Relaxed structures: MgLa2TiO6

Films of MgLa2TiO6 with (010) faces were cut to different thicknesses. Each has the bulk's composition, and bare surfaces. The in-plane lattice was held at the bulk's, and all atoms relaxed.

The (010) surface of MgLa2TiO6 (P21/c), 5.7 Å film, relaxed in PBE (VASP):
20
Lattice="5.5798 0 0 -0.0123 7.9168 0 0 0 18.2858" pbc="T T F"
O 4.041 3.845 6.729
O 3.757 0.144 6.823
La 3.009 5.965 7.253
O 0.41 2.025 7.687
La 2.789 1.989 7.786
Mg 5.407 0.082 7.984
Ti 5.438 3.843 7.964
O 5.166 5.896 8.042
O 1.699 4.285 8.46
O 1.707 7.552 8.76
O 4.503 3.594 9.526
O 4.495 0.327 9.826
O 2.383 1.937 10.243
Mg 2.611 4.041 10.302
Ti 2.642 7.801 10.322
La -0.007 5.948 10.5
O 3.194 5.983 10.598
La 0.225 2.006 11.033
O 0.961 4.102 11.463
O 1.245 7.803 11.557

The (010) surface of MgLa2TiO6 (P21/c), 8.5 Å film, relaxed in PBE (VASP):
30
Lattice="5.5798 0 0 -0.0123 7.9168 0 0 0 21.1121" pbc="T T F"
O 3.599 0.126 6.775
O 3.857 3.846 6.806
O 0.409 2.067 7.486
La 2.896 6.004 7.499
Mg 5.399 0.111 7.725
Ti 5.399 3.839 7.846
O 5.28 5.902 7.79
La 2.749 1.941 7.876
O 1.579 4.263 8.739
O 1.626 7.65 8.903
O 4.49 3.601 9.432
O 4.387 0.336 9.473
La 0.074 6.004 10.21
O 2.349 1.925 10.537
Ti 2.79 0 10.556
Mg 2.784 3.958 10.556
O 3.219 5.991 10.576
La 5.494 1.913 10.902
O 1.181 7.58 11.639
O 1.078 4.315 11.68
O 3.941 0.266 12.209
O 3.988 3.654 12.373
La 2.819 5.975 13.236
O 0.287 2.015 13.322
Ti 0.169 4.078 13.267
Mg 0.168 7.806 13.387
La 2.672 1.913 13.613
O 5.159 5.85 13.626
O 1.71 4.071 14.306
O 1.969 7.791 14.338

The (010) surface of MgLa2TiO6 (P21/c), 11.3 Å film, relaxed in PBE (VASP):
40
Lattice="5.5798 0 0 -0.0123 7.9168 0 0 0 23.9384" pbc="T T F"
O 3.649 0.111 6.777
O 3.905 3.848 6.78
O 0.443 2.055 7.484
La 2.941 5.991 7.502
Mg 5.438 0.094 7.761
La 2.79 1.943 7.821
Ti 5.436 3.837 7.843
O 5.301 5.891 7.83
O 1.62 4.254 8.717
O 1.657 7.628 8.909
O 4.518 3.586 9.413
O 4.424 0.338 9.499
La 0.1 5.966 10.279
O 2.351 1.922 10.421
Ti 2.794 0.044 10.515
Mg 2.768 3.935 10.49
O 3.236 5.982 10.576
La 5.568 1.943 10.908
O 1.115 4.289 11.734
O 1.213 7.591 11.688
O 3.911 0.33 12.205
O 4.009 3.633 12.25
La 2.772 5.901 13.031
O 0.452 2.024 13.363
Ti -0.002 4.003 13.423
Mg 5.552 7.894 13.448
O 5.135 5.88 13.517
La 2.897 2.008 13.659
O 1.628 4.297 14.439
O 1.722 7.544 14.525
O 4.453 3.67 15.029
O 4.416 0.296 15.221
O 2.517 1.933 16.108
La -0.006 5.902 16.117
Ti 2.64 7.796 16.096
Mg 2.642 4.053 16.177
La 0.157 2.033 16.436
O 3.227 6.014 16.455
O 0.853 4.07 17.162
O 1.109 7.806 17.158
